Crystal record: VPd3Ni2Si2Ge (Pm)

This crystal was built from VPd3Ni2Si3 (Amm2; itself made from PdNiSi by substitution) by replacing 33.3% of the Si by Ge in an ordered pattern.

Method
PBEsol: plane-wave DFT (VASP), gave the structure
SevenNet-l3i5: machine-learned potential, relaxed for itself
SCAN: meta-GGA DFT (VASP), at the PBEsol geometry

Computing times, on virtual CPUs of a shared server
Method | k-points | One run
PBEsol (VASP) | 8×6×6 | 3 min on 6 CPUs
SCAN (VASP) | 8×6×6 | 5.6 min on 16 CPUs
SevenNet-l3i5 | n/a | under 1 s on 1 CPU
One run is the wall time to compute the 9-atom cell from scratch, at fixed geometry with those k-points, plus any analysis of its bands, orbitals and charges, which differs between methods.

The density of states is a broadened average over interpolated bands, and can be 20% or more from the value at the Fermi level itself. The spins were started parallel, and another order may lie lower. The k-mesh alone can make changes of about 3% in the density of states, so its trend here is hardly resolved.

Properties
Formation energy (eV/atom): PBEsol gives −0.475, SevenNet-l3i5 gives −0.511
Spin moment per atom (μB): PBEsol gives 0.16, SCAN gives 0.24
Volume per atom (Å³): PBEsol gives 13.25, SevenNet-l3i5 gives 13.61
Bulk modulus (GPa): SevenNet-l3i5 gives 179
Density of states within 0.4 eV of E_F (states/eV per atom): PBEsol gives 0.67, SCAN gives 0.51

It has no band gap in PBEsol, and the states at the Fermi level are mainly V d, Pd d and Ni d.

Stability
At 0 K, SevenNet-l3i5 finds no imaginary vibration in a supercell of 72 atoms.

Structure
The crystal is monoclinic (Pm). Its primitive cell in POSCAR format:
VPd3Ni2Si2Ge
1.0
3.4772 0 0
0 5.4419 3.283
0 -5.326 3.0904
Ge Si V Ni Pd
1 2 1 2 3
Direct
0 0.6619 0.3162
0 0.3161 0.6656
0.5 0.0232 0.0197
0 0.7552 0.7473
0 0.2555 0.0069
0 0.9976 0.2487
0.5 0.5867 0.9661
0.5 0.0166 0.6037
0.5 0.3872 0.4256